Relaxed structures: Ti2AlC

Biaxial strain was applied to Ti2AlC in the (0001) plane. Positive strain is tensile. Indices refer to the conventional cell of the ordered crystal (P63/mmc). The atoms and the rest of the lattice relaxed, so that the only stress is the imposed one.

Ti2AlC (P63/mmc), -0.75% biaxial strain in the (0001) plane, relaxed in PBEsol (our DFT code):
{"group": "P6_3/mmc", "cell": {"a": 3.015, "c": 13.686}, "sites": [["Al", "2d", "1/3", "2/3", 0.75], ["C", "2a", 0, 0, 0], ["Ti", "4f", "1/3", "2/3", 0.0834]]}

Ti2AlC (P63/mmc), -0.75% biaxial strain in the (0001) plane, relaxed in PBE (Quantum ESPRESSO):
{"group": "P6_3/mmc", "cell": {"a": 3.043, "c": 13.783}, "sites": [["Al", "2d", "1/3", "2/3", 0.75], ["C", "2a", 0, 0, 0], ["Ti", "4f", "1/3", "2/3", 0.0835]]}

Ti2AlC (P63/mmc), +0.75% biaxial strain in the (0001) plane, relaxed in PBEsol (our DFT code):
{"group": "P6_3/mmc", "cell": {"a": 3.061, "c": 13.593}, "sites": [["Al", "2d", "1/3", "2/3", 0.75], ["C", "2a", 0, 0, 0], ["Ti", "4f", "1/3", "2/3", 0.0831]]}

Ti2AlC (P63/mmc), +0.75% biaxial strain in the (0001) plane, relaxed in PBE (Quantum ESPRESSO):
{"group": "P6_3/mmc", "cell": {"a": 3.089, "c": 13.692}, "sites": [["Al", "2d", "1/3", "2/3", 0.75], ["C", "2a", 0, 0, 0], ["Ti", "4f", "1/3", "2/3", 0.0832]]}

Ti2AlC (P63/mmc), +1.5% biaxial strain in the (0001) plane, relaxed in r2SCAN (our DFT code):
{"group": "P6_3/mmc", "cell": {"a": 3.101, "c": 13.626}, "sites": [["Al", "2d", "1/3", "2/3", 0.75], ["C", "2a", 0, 0, 0], ["Ti", "4f", "1/3", "2/3", 0.0832]]}

Ti2AlC (P63/mmc), +1.5% biaxial strain in the (0001) plane, other dimensions held, relaxed in PBEsol (our DFT code):
{"group": "P6_3/mmc", "cell": {"a": 3.083, "c": 13.639}, "sites": [["Al", "2d", "1/3", "2/3", 0.75], ["C", "2a", 0, 0, 0], ["Ti", "4f", "1/3", "2/3", 0.0826]]}

Ti2AlC (P63/mmc), +1.5% biaxial strain in the (0001) plane, other dimensions held, relaxed in PBE (Quantum ESPRESSO):
{"group": "P6_3/mmc", "cell": {"a": 3.112, "c": 13.738}, "sites": [["Al", "2d", "1/3", "2/3", 0.75], ["C", "2a", 0, 0, 0], ["Ti", "4f", "1/3", "2/3", 0.0827]]}
